Relaxed structures: Mg15CdGe8O32

A second Cd atom was put on Mg sites at different distances from the first, in Cd-doped Mg2GeO4. All runs used one cell of 56 atoms, in which the atoms and the lattice relaxed.

Mg15CdGe8O32 (R-3m), relaxed in HSE06:
{"group": "R-3m", "cell": {"a": 11.742, "c": 14.321}, "sites": [["Cd", "3a", 0, 0, 0], ["Ge", "6c", 0, 0, 0.3758], ["Ge", "18h", 0.0051, 0.5025, 0.3758], ["Mg", "9e", 0, 0.5, 0], ["Mg", "18g", 0, 0.2501, 0.5], ["Mg", "18h", 0.0839, 0.1678, 0.168], ["O", "6c", 0, 0, 0.251], ["O", "18h", 0, 0.5, 0.7487], ["O", "18h", 0.0827, 0.1655, 0.4168], ["O", "18h", 0.0889, 0.1778, 0.9096], ["O", "36i", 0.0015, 0.2502, 0.251]]}

Mg15CdGe8O32 (R-3m), relaxed in PBEsol:
{"group": "R-3m", "cell": {"a": 11.77, "c": 14.346}, "sites": [["Cd", "3a", 0, 0, 0], ["Ge", "6c", 0, 0, 0.3757], ["Ge", "18h", 0.0053, 0.5026, 0.3757], ["Mg", "9e", 0, 0.5, 0], ["Mg", "18g", 0, 0.2501, 0.5], ["Mg", "18h", 0.0839, 0.1677, 0.1677], ["O", "6c", 0, 0, 0.2503], ["O", "18h", 0.0001, 0.5, 0.2507], ["O", "18h", 0.0831, 0.1661, 0.4169], ["O", "18h", 0.0886, 0.1773, 0.9094], ["O", "36i", 0.0022, 0.2505, 0.2508]]}

Mg15CdGe8O32 (R-3m), relaxed in r2SCAN:
{"group": "R-3m", "cell": {"a": 11.744, "c": 14.321}, "sites": [["Cd", "3a", 0, 0, 0], ["Ge", "6c", 0, 0, 0.3757], ["Ge", "18h", 0.0052, 0.5026, 0.3758], ["Mg", "9e", 0, 0.5, 0], ["Mg", "18g", 0, 0.2501, 0.5], ["Mg", "18h", 0.0839, 0.1678, 0.1679], ["O", "6c", 0, 0, 0.2507], ["O", "18h", 0, 0.5, 0.7489], ["O", "18h", 0.0829, 0.1657, 0.4169], ["O", "18h", 0.0889, 0.1778, 0.9094], ["O", "36i", 0.0018, 0.2504, 0.2509]]}

Mg7CdGe4O16 (Cmm2), close pair, relaxed in HSE06:
{"group": "Cmm2", "cell": {"a": 11.742, "b": 11.834, "c": 8.334}, "sites": [["Cd", "4d", 0.1251, 0.5, 0.3755], ["Ge", "2a", 0, 0, 0.7515], ["Ge", "2b", 0, 0.5, 0.7624], ["Ge", "4c", 0.25, 0.25, 0.2465], ["Ge", "4d", 0.2477, 0, 0.9936], ["Ge", "4e", 0, 0.2418, 0.5037], ["Mg", "4d", 0.1236, 0, 0.3751], ["Mg", "4e", 0, 0.125, 0.1253], ["Mg", "4e", 0, 0.3729, 0.121], ["Mg", "8f", 0.125, 0.2498, 0.875], ["Mg", "8f", 0.2491, 0.1259, 0.627], ["O", "4d", 0.1238, 0.5, 0.1069], ["O", "4d", 0.1243, 0, 0.6268], ["O", "4d", 0.1256, 0.5, 0.6436], ["O", "4d", 0.1264, 0, 0.1229], ["O", "4e", 0, 0.1211, 0.3764], ["O", "4e", 0, 0.1235, 0.8746], ["O", "4e", 0, 0.3576, 0.3706], ["O", "4e", 0, 0.3727, 0.8761], ["O", "8f", 0.124, 0.249, 0.6268], ["O", "8f", 0.1261, 0.2503, 0.1229], ["O", "8f", 0.2402, 0.1314, 0.3759], ["O", "8f", 0.2481, 0.1253, 0.8746]]}

Mg7CdGe4O16 (Cmm2), close pair, relaxed in PBEsol:
{"group": "Cmm2", "cell": {"a": 11.759, "b": 11.861, "c": 8.351}, "sites": [["Cd", "4d", 0.1247, 0.5, 0.3757], ["Ge", "2a", 0, 0, 0.7512], ["Ge", "2b", 0, 0.5, 0.7626], ["Ge", "4c", 0.25, 0.25, 0.2462], ["Ge", "4d", 0.2477, 0, 0.9936], ["Ge", "4e", 0, 0.2415, 0.5041], ["Mg", "4d", 0.124, 0, 0.3749], ["Mg", "4e", 0, 0.1249, 0.1254], ["Mg", "4e", 0, 0.3731, 0.1216], ["Mg", "8f", 0.125, 0.2498, 0.875], ["Mg", "8f", 0.2494, 0.1258, 0.6266], ["O", "4d", 0.1231, 0.5, 0.1074], ["O", "4d", 0.1249, 0, 0.6261], ["O", "4d", 0.1258, 0, 0.1235], ["O", "4d", 0.1262, 0.5, 0.6433], ["O", "4e", 0, 0.1206, 0.3758], ["O", "4e", 0, 0.124, 0.875], ["O", "4e", 0, 0.3576, 0.3699], ["O", "4e", 0, 0.3721, 0.8766], ["O", "8f", 0.1247, 0.249, 0.6274], ["O", "8f", 0.1255, 0.2502, 0.1224], ["O", "8f", 0.2402, 0.131, 0.3765], ["O", "8f", 0.2482, 0.1258, 0.8742]]}

Mg7CdGe4O16 (Cmm2), close pair, relaxed in r2SCAN:
{"group": "Cmm2", "cell": {"a": 11.739, "b": 11.838, "c": 8.336}, "sites": [["Cd", "4d", 0.1247, 0.5, 0.3756], ["Ge", "2a", 0, 0, 0.7514], ["Ge", "2b", 0, 0.5, 0.7627], ["Ge", "4c", 0.25, 0.25, 0.2464], ["Ge", "4d", 0.2477, 0, 0.9936], ["Ge", "4e", 0, 0.2415, 0.5039], ["Mg", "4d", 0.1238, 0, 0.375], ["Mg", "4e", 0, 0.1249, 0.1254], ["Mg", "4e", 0, 0.3729, 0.1211], ["Mg", "8f", 0.125, 0.2498, 0.875], ["Mg", "8f", 0.2492, 0.1259, 0.6269], ["O", "4d", 0.1234, 0.5, 0.1069], ["O", "4d", 0.1245, 0, 0.6265], ["O", "4d", 0.1258, 0.5, 0.6437], ["O", "4d", 0.1262, 0, 0.1232], ["O", "4e", 0, 0.1208, 0.3762], ["O", "4e", 0, 0.1237, 0.8747], ["O", "4e", 0, 0.357, 0.3701], ["O", "4e", 0, 0.3724, 0.8763], ["O", "8f", 0.1243, 0.249, 0.6271], ["O", "8f", 0.1258, 0.2502, 0.1226], ["O", "8f", 0.2401, 0.1313, 0.3762], ["O", "8f", 0.2481, 0.1255, 0.8744]]}

Mg7CdGe4O16 (C2221), middle pair, relaxed in HSE06:
{"group": "C222_1", "cell": {"a": 11.755, "b": 11.815, "c": 8.332}, "sites": [["Cd", "4b", 0, 0.3763, 0.75], ["Ge", "8c", 0.1262, 0.1214, 0.6241], ["Ge", "8c", 0.1288, 0.3711, 0.3711], ["Mg", "4a", 0.125, 0, 0], ["Mg", "4a", 0.1278, 0.5, 0], ["Mg", "4b", 0, 0.125, 0.25], ["Mg", "8c", 0.126, 0.2493, 0.0019], ["Mg", "8c", 0.2479, 0.1249, 0.2502], ["O", "8c", 0.0005, 0.3754, 0.0187], ["O", "8c", 0.0012, 0.125, 0.5021], ["O", "8c", 0.1233, 0.001, 0.2508], ["O", "8c", 0.1255, 0.2473, 0.2497], ["O", "8c", 0.1338, 0.2416, 0.7515], ["O", "8c", 0.137, 0.4929, 0.2475], ["O", "8c", 0.249, 0.3742, 0.5017], ["O", "8c", 0.2491, 0.1245, 0.498]]}

Mg7CdGe4O16 (C2221), middle pair, relaxed in PBEsol:
{"group": "C222_1", "cell": {"a": 11.773, "b": 11.843, "c": 8.349}, "sites": [["Cd", "4b", 0, 0.3762, 0.75], ["Ge", "8c", 0.1262, 0.1213, 0.6238], ["Ge", "8c", 0.1289, 0.371, 0.3712], ["Mg", "4a", 0.1251, 0, 0], ["Mg", "4a", 0.1271, 0.5, 0], ["Mg", "4b", 0, 0.125, 0.25], ["Mg", "8c", 0.1257, 0.2494, 0.0016], ["Mg", "8c", 0.2484, 0.1249, 0.25], ["O", "8c", 0.0007, 0.125, 0.5014], ["O", "8c", 0.0011, 0.3753, 0.0182], ["O", "8c", 0.1234, 0.0014, 0.2502], ["O", "8c", 0.1254, 0.2468, 0.2492], ["O", "8c", 0.134, 0.242, 0.7519], ["O", "8c", 0.1369, 0.4933, 0.2471], ["O", "8c", 0.2496, 0.3743, 0.5022], ["O", "8c", 0.2499, 0.1246, 0.4973]]}

Mg7CdGe4O16 (C2221), middle pair, relaxed in r2SCAN:
{"group": "C222_1", "cell": {"a": 11.755, "b": 11.817, "c": 8.334}, "sites": [["Cd", "4b", 0, 0.3764, 0.75], ["Ge", "8c", 0.1262, 0.1213, 0.624], ["Ge", "8c", 0.1289, 0.371, 0.3711], ["Mg", "4a", 0.1251, 0, 0], ["Mg", "4a", 0.1276, 0.5, 0], ["Mg", "4b", 0, 0.125, 0.25], ["Mg", "8c", 0.1259, 0.2493, 0.0018], ["Mg", "8c", 0.248, 0.1249, 0.2501], ["O", "8c", 0.0008, 0.3754, 0.0189], ["O", "8c", 0.001, 0.1251, 0.5018], ["O", "8c", 0.1233, 0.0012, 0.2505], ["O", "8c", 0.1254, 0.247, 0.2495], ["O", "8c", 0.134, 0.2417, 0.7517], ["O", "8c", 0.1372, 0.4929, 0.2473], ["O", "8c", 0.2492, 0.3742, 0.502], ["O", "8c", 0.2494, 0.1246, 0.4976]]}

Mg7CdGe4O16 (P2/m), far pair, relaxed in HSE06:
{"group": "P2/m", "cell": {"a": 5.886, "b": 5.912, "c": 8.328, "beta": 90.49}, "sites": [["Cd", "1d", 0.5, 0, 0], ["Ge", "2m", 0.2479, 0, 0.3816], ["Ge", "2n", 0.2419, 0.5, 0.1285], ["Mg", "1a", 0, 0, 0], ["Mg", "1f", 0, 0.5, 0.5], ["Mg", "1h", 0.5, 0.5, 0.5], ["Mg", "4o", 0.2479, 0.2517, 0.7481], ["O", "2m", 0.0032, 0, 0.2521], ["O", "2m", 0.4973, 0, 0.7309], ["O", "2n", 0.0006, 0.5, 0.7454], ["O", "2n", 0.4956, 0.5, 0.2481], ["O", "4o", 0.233, 0.2623, 0.999], ["O", "4o", 0.2474, 0.2511, 0.5003]]}

Mg7CdGe4O16 (P2/m), far pair, relaxed in PBEsol:
{"group": "P2/m", "cell": {"a": 5.894, "b": 5.926, "c": 8.345, "beta": 90.57}, "sites": [["Cd", "1d", 0.5, 0, 0], ["Ge", "2m", 0.2473, 0, 0.3816], ["Ge", "2n", 0.2422, 0.5, 0.1289], ["Mg", "1a", 0, 0, 0], ["Mg", "1f", 0, 0.5, 0.5], ["Mg", "1h", 0.5, 0.5, 0.5], ["Mg", "4o", 0.2486, 0.2515, 0.7484], ["O", "2m", 0.0014, 0, 0.2513], ["O", "2m", 0.4966, 0, 0.7312], ["O", "2n", 0.0018, 0.5, 0.745], ["O", "2n", 0.4971, 0.5, 0.2489], ["O", "4o", 0.2329, 0.2616, 0.9985], ["O", "4o", 0.2474, 0.2521, 0.5007]]}

Mg7CdGe4O16 (P2/m), far pair, relaxed in r2SCAN:
{"group": "P2/m", "cell": {"a": 5.886, "b": 5.914, "c": 8.329, "beta": 90.52}, "sites": [["Cd", "1d", 0.5, 0, 0], ["Ge", "2m", 0.2477, 0, 0.3817], ["Ge", "2n", 0.242, 0.5, 0.1287], ["Mg", "1a", 0, 0, 0], ["Mg", "1f", 0, 0.5, 0.5], ["Mg", "1h", 0.5, 0.5, 0.5], ["Mg", "4o", 0.2481, 0.2517, 0.7482], ["O", "2m", 0.0025, 0, 0.2517], ["O", "2m", 0.497, 0, 0.7307], ["O", "2n", 0.0011, 0.5, 0.7452], ["O", "2n", 0.4963, 0.5, 0.2484], ["O", "4o", 0.2327, 0.2623, 0.9987], ["O", "4o", 0.2473, 0.2516, 0.5005]]}
